Mo2SeTe3 (C2/m)

The starting structure is that of MoTe2 (P6_3/mmc), with 1/4 of the Te replaced by Se in one ordered arrangement.

We optimised the atoms and lattice with plane-wave r2SCAN+rVV10 in VASP, keeping the symmetry. We then ran the hybrid HSE06 (VASP) and rMS-RPBEl (VASP) on the result. For comparison we relaxed it with rev-vdW-DF2 (VASP).

Computing times, on virtual CPUs of a shared Intel Xeon server
Method | k-points | One run
r2SCAN+rVV10 (VASP) | 7×4×7 | 3.3 min on 16 CPUs
rev-vdW-DF2 (VASP) | 7×4×7 | 2.7 min on 6 CPUs
r2SCAN (VASP) | 7×4×7 | 3.5 min on 8 CPUs
rMS-RPBEl (VASP) | 7×4×7 | 1.8 min on 12 CPUs
HSE12 (VASP) | 5×3×5 | 78 min on 16 CPUs
HSE06 (VASP) | 5×3×5 | 73 min on 16 CPUs
One run is the wall time to compute the 12-atom cell from scratch, at fixed geometry with those k-points, plus any analysis of its bands, orbitals and charges, which differs between methods. Semilocal runs correct the energies, forces and stresses of HSE12 (VASP) and HSE06 (VASP) for a coarse k-mesh, and a single run's time leaves them out.

Spin-orbit coupling is left out of the properties listed below, though the crystal holds Te. rMS-RPBEl is a regularised meta-GGA “made simple”, meant for molecules on metals. rMS-RPBEl typically makes a semiconductor's gap 0.8 eV too narrow. The HSE06 k-mesh is coarse, which can put its gap about 0.05 eV off.

Band gap (eV): r2SCAN+rVV10 gives 0.75, HSE06 gives 1.10, rev-vdW-DF2 gives 0.59, rMS-RPBEl gives 0.76
Formation energy (eV/atom): r2SCAN+rVV10 gives −0.401, rev-vdW-DF2 gives −0.351
Volume per atom (Å³): r2SCAN+rVV10 gives 24.53, rev-vdW-DF2 gives 24.16
Harmonic-mean electron mass (m_e): HSE06 gives 0.534, rMS-RPBEl gives 0.575
Harmonic-mean hole mass (m_e): r2SCAN+rVV10 gives 1.93, HSE06 gives 1.69, rev-vdW-DF2 gives 2.60, rMS-RPBEl gives 2.37

In r2SCAN+rVV10 the gap is indirect; the conduction edge is mainly Mo d.

The crystal is monoclinic, C2/m (No. 12), with a = 28.555 Å, b = 3.485 Å, c = 6.030 Å, β = 101.2°. Its sites are Se 4i (0.0648, 0, 0.747); Mo 4i (0.3785, 0, 0.040), 4i (0.1216, 0, 0.471); Te 4i (0.5568, 0, 0.240), 4i (0.8123, 0, 0.140), 4i (0.3142, 0, 0.643).